Relaxed structures from a DFT study of interstitial Al in Dy2O3 (Ia-3)

They can include metastable forms and reference structures, such as a clean host or a free molecule. Learned potentials proposed many of the starting structures, and made any amorphous part.

A periodic cell (AlDy32O48, charge +2, net moment 1 μB), relaxed in DD-RSH-CAM:
81
Lattice="0 0 -10.5989 0 10.5989 0 10.5989 0 0" pbc="T T T"
Dy 2.664 8.262 -10.587
O 3.869 1.377 -9.582
O 6.794 3.931 -9.574
O 1.441 6.704 -9.54
O 9.076 9.172 -9.547
O 0.988 3.817 -9.253
O 6.744 1.087 -9.153
O 9.159 6.198 -9.237
O 6.288 6.788 -9.216
O 4.274 9.109 -9.231
O 3.888 4.231 -9.107
O 9.993 1.11 -8.988
O 1.345 9.679 -9.028
Dy 5.319 2.7 -8.316
Dy 10.432 7.705 -8.258
Al 0.354 0.024 -7.995
Dy 3.224 0.007 -7.96
Dy 2.295 5.306 -7.963
Dy 8.139 10.558 -7.951
Dy 7.574 5.374 -7.903
Dy 10.541 2.853 -7.584
Dy 5.27 7.9 -7.579
O 10.059 9.555 -6.973
O 1.335 0.989 -6.948
O 9.159 4.287 -6.775
O 3.871 6.342 -6.799
O 6.697 9.508 -6.758
O 4.282 1.496 -6.678
O 6.301 3.825 -6.679
O 1.048 6.769 -6.671
O 9.059 1.405 -6.386
O 1.459 3.901 -6.361
O 6.651 6.66 -6.259
O 3.831 9.225 -6.332
Dy 2.676 2.327 -5.309
Dy 7.886 3.005 -5.303
Dy 5.218 5.279 -5.289
Dy 10.533 5.345 -5.3
Dy 2.608 7.631 -5.305
Dy 7.891 8.165 -5.291
Dy 5.306 10.578 -5.258
Dy 10.506 0.114 -5.098
O 1.442 9.274 -4.253
O 6.782 1.36 -4.246
O 3.74 3.899 -4.242
O 9.058 6.656 -4.204
O 1.085 1.549 -3.948
O 9.514 3.785 -3.941
O 4.189 6.791 -3.922
O 6.325 9.063 -3.929
O 3.924 1.037 -3.819
O 6.614 4.245 -3.799
O 1.336 6.35 -3.811
O 9.179 9.525 -3.848
Dy 5.263 2.659 -2.987
Dy 10.581 7.91 -3.009
Dy 2.346 10.586 -2.661
Dy 7.558 10.57 -2.677
Dy 2.951 5.294 -2.649
Dy 8.238 5.278 -2.648
Dy 10.596 2.677 -2.329
Dy 5.269 7.914 -2.321
O 9.184 1.046 -1.511
O 1.364 4.214 -1.516
O 6.621 6.32 -1.499
O 3.929 9.546 -1.489
O 6.349 1.52 -1.382
O 4.213 3.785 -1.367
O 9.517 6.806 -1.399
O 1.086 9.021 -1.387
O 1.447 1.308 -1.07
O 9.1 3.903 -1.066
O 6.788 9.219 -1.066
O 3.757 6.668 -1.028
Dy 10.507 10.456 -0.245
Dy 7.88 2.348 -0.078
Dy 0 5.311 -0.076
Dy 2.614 2.948 -0.004
Dy 5.261 5.284 0
Dy 7.894 7.561 -0.016
Dy 5.309 10.587 -0.049

A periodic cell (AlDy32O48, atomic moments summing to 0.7 μB), relaxed in r2SCAN:
81
Lattice="0 0 -10.5989 0 10.5989 0 10.5989 0 0" pbc="T T T"
Dy 7.943 2.301 -10.567
Dy 7.978 7.605 -10.583
O 3.807 1.344 -9.578
O 1.544 6.655 -9.591
O 6.787 3.905 -9.534
O 9.172 9.183 -9.497
O 1.446 9.58 -9.308
O 9.584 1.469 -9.231
O 1.035 3.764 -9.24
O 6.386 6.758 -9.233
O 4.297 9.054 -9.237
O 6.689 1.014 -9.087
O 3.939 4.213 -9.134
O 9.255 6.314 -9.099
Dy 0.167 7.918 -8.355
Dy 5.289 2.62 -8.287
Dy 8.335 -0.001 -7.961
Dy 2.312 5.214 -7.981
Dy 3.06 10.431 -7.975
Dy 7.636 5.269 -7.949
Dy 10.574 2.621 -7.603
Dy 5.385 7.911 -7.606
O 9.241 4.228 -6.785
O 3.943 6.301 -6.839
O 6.791 9.511 -6.8
O 4.201 1.426 -6.709
O 6.319 3.791 -6.663
O 1.019 6.585 -6.74
O 1.2 0.833 -6.599
O 9.766 9.293 -6.494
O 8.971 1.463 -6.402
O 1.503 3.807 -6.381
O 6.835 6.651 -6.329
O 4.015 9.152 -6.313
Al 0.985 9.613 -6.28
Dy 2.681 7.539 -5.462
Dy 2.667 2.264 -5.294
Dy 0.025 5.25 -5.299
Dy 5.306 5.293 -5.299
Dy 7.977 8.289 -5.27
Dy 5.348 10.594 -5.319
Dy 7.92 3.041 -5.226
Dy 10.091 0.508 -4.785
O 1.305 9.399 -4.462
O 6.725 1.406 -4.256
O 3.793 3.91 -4.28
O 9.129 6.661 -4.28
O 4.284 6.792 -3.95
O 9.559 3.873 -3.888
O 1.416 6.396 -3.869
O 6.371 9.107 -3.937
O 3.937 1.014 -3.823
O 1.107 1.628 -3.829
O 6.649 4.284 -3.765
O 9.135 9.49 -3.666
Dy 5.274 2.655 -2.993
Dy 0.001 7.93 -3.03
Dy 2.308 0.024 -2.672
Dy 2.994 5.309 -2.673
Dy 7.557 0.067 -2.615
Dy 8.298 5.325 -2.639
Dy 10.532 2.679 -2.251
Dy 5.328 7.944 -2.332
O 1.37 4.282 -1.503
O 6.694 6.36 -1.484
O 1.086 9.094 -1.486
O 3.946 9.564 -1.53
O 9.193 1.038 -1.421
O 4.239 3.811 -1.389
O 9.583 6.806 -1.383
O 6.315 1.528 -1.344
O 1.492 1.357 -1.065
O 3.841 6.66 -1.081
O 9.071 3.95 -1.01
O 6.807 9.229 -1.013
Dy 2.687 8.287 -0.08
Dy 2.656 2.963 -0.023
Dy 0.004 5.292 0
Dy 5.315 5.284 -0.011
Dy 0.005 10.574 -0.043
Dy 5.306 10.594 -0.001
